Relaxed structures: C20H20S2

Hydrostatic pressure was applied to C20H20S2. The atoms and the lattice relaxed at each pressure.

C20H20S2 (P-1), relaxed in r2SCAN+D3(BJ):
{"group": "P-1", "cell": {"a": 4.56, "b": 7.32, "c": 12.267, "alpha": 77.17, "beta": 84.76, "gamma": 82.29}, "sites": [["C", "2i", 0.0379, 0.1244, 0.6348], ["C", "2i", 0.084, 0.6918, 0.2232], ["C", "2i", 0.097, 0.4413, 0.7217], ["C", "2i", 0.1179, 0.8502, 0.2659], ["C", "2i", 0.1478, 0.1403, 0.1122], ["C", "2i", 0.2211, 0.2574, 0.5789], ["C", "2i", 0.2519, 0.4189, 0.6208], ["C", "2i", 0.311, 0.9945, 0.2029], ["C", "2i", 0.3368, 0.2932, 0.0531], ["C", "2i", 0.4446, 0.5346, 0.5467], ["H", "2i", 0.0147, 0.0024, 0.6013], ["H", "2i", 0.057, 0.7977, 0.8498], ["H", "2i", 0.0787, 0.0685, 0.0513], ["H", "2i", 0.1165, 0.564, 0.7552], ["H", "2i", 0.2072, 0.673, 0.1459], ["H", "2i", 0.2215, 0.394, 0.9868], ["H", "2i", 0.3893, 0.0674, 0.2613], ["H", "2i", 0.3993, 0.3709, 0.1122], ["H", "2i", 0.4586, 0.7685, 0.9848], ["H", "2i", 0.4918, 0.0753, 0.8355], ["S", "2i", 0.4307, 0.2523, 0.4529]]}

C20H20S2 (P-1), relaxed in HSE06+D3(BJ):
{"group": "P-1", "cell": {"a": 4.589, "b": 7.328, "c": 12.288, "alpha": 77.48, "beta": 84.61, "gamma": 82.77}, "sites": [["C", "2i", 0.0411, 0.1246, 0.6345], ["C", "2i", 0.082, 0.6914, 0.2246], ["C", "2i", 0.0971, 0.4419, 0.7205], ["C", "2i", 0.1139, 0.8504, 0.2666], ["C", "2i", 0.1474, 0.1386, 0.1136], ["C", "2i", 0.2224, 0.258, 0.5786], ["C", "2i", 0.252, 0.4193, 0.6202], ["C", "2i", 0.306, 0.9947, 0.2038], ["C", "2i", 0.3364, 0.2903, 0.0542], ["C", "2i", 0.4448, 0.535, 0.5462], ["H", "2i", 0.0194, 0.0022, 0.6012], ["H", "2i", 0.0552, 0.7986, 0.8486], ["H", "2i", 0.0774, 0.0665, 0.053], ["H", "2i", 0.1153, 0.5648, 0.7538], ["H", "2i", 0.2053, 0.6721, 0.1476], ["H", "2i", 0.2217, 0.3902, 0.9886], ["H", "2i", 0.3836, 0.0677, 0.2623], ["H", "2i", 0.4007, 0.3685, 0.1126], ["H", "2i", 0.4618, 0.7709, 0.9846], ["H", "2i", 0.4979, 0.075, 0.8341], ["S", "2i", 0.4309, 0.2525, 0.4533]]}

C20H20S2 (P-1), at 2 GPa, relaxed in r2SCAN+D3(BJ):
{"group": "P-1", "cell": {"a": 4.308, "b": 7.56, "c": 10.805, "alpha": 99.24, "beta": 90.08, "gamma": 93.2}, "sites": [["C", "2i", 0.0249, 0.8709, 0.6376], ["C", "2i", 0.084, 0.3101, 0.2021], ["C", "2i", 0.103, 0.5588, 0.7414], ["C", "2i", 0.1249, 0.8485, 0.1215], ["C", "2i", 0.1261, 0.1539, 0.2524], ["C", "2i", 0.21, 0.7388, 0.5789], ["C", "2i", 0.2518, 0.5805, 0.63], ["C", "2i", 0.3213, 0.6916, 0.0755], ["C", "2i", 0.3217, 0.0105, 0.1872], ["C", "2i", 0.4485, 0.4664, 0.5524], ["H", "2i", 0.0007, 0.0068, 0.4006], ["H", "2i", 0.004, 0.1135, 0.9563], ["H", "2i", 0.0498, 0.1889, 0.8127], ["H", "2i", 0.1306, 0.4387, 0.7817], ["H", "2i", 0.1879, 0.5806, 0.0193], ["H", "2i", 0.2061, 0.3296, 0.1177], ["H", "2i", 0.4247, 0.6411, 0.1541], ["H", "2i", 0.4736, 0.966, 0.2554], ["H", "2i", 0.4744, 0.0646, 0.1199], ["H", "2i", 0.4909, 0.2673, 0.9828], ["S", "2i", 0.4121, 0.7415, 0.4392]]}

C20H20S2 (P-1), at 2 GPa, relaxed in HSE06+D3(BJ):
{"group": "P-1", "cell": {"a": 4.317, "b": 7.53, "c": 10.886, "alpha": 80.73, "beta": 89.69, "gamma": 86.54}, "sites": [["C", "2i", 0.0264, 0.1292, 0.6367], ["C", "2i", 0.0828, 0.69, 0.2041], ["C", "2i", 0.103, 0.4411, 0.7397], ["C", "2i", 0.1244, 0.8463, 0.2541], ["C", "2i", 0.1267, 0.1506, 0.1221], ["C", "2i", 0.2111, 0.2613, 0.5784], ["C", "2i", 0.2517, 0.4194, 0.6291], ["C", "2i", 0.3202, 0.9892, 0.1892], ["C", "2i", 0.3226, 0.3063, 0.0746], ["C", "2i", 0.4485, 0.5339, 0.5517], ["H", "2i", 0.0005, 0.8891, 0.9543], ["H", "2i", 0.001, 0.0069, 0.5986], ["H", "2i", 0.049, 0.8093, 0.8135], ["H", "2i", 0.1304, 0.5611, 0.7799], ["H", "2i", 0.1894, 0.4173, 0.0186], ["H", "2i", 0.2042, 0.6708, 0.1199], ["H", "2i", 0.4268, 0.3582, 0.1515], ["H", "2i", 0.4684, 0.0347, 0.2569], ["H", "2i", 0.4756, 0.9333, 0.1238], ["H", "2i", 0.4906, 0.7365, 0.9834], ["S", "2i", 0.4137, 0.2581, 0.4403]]}
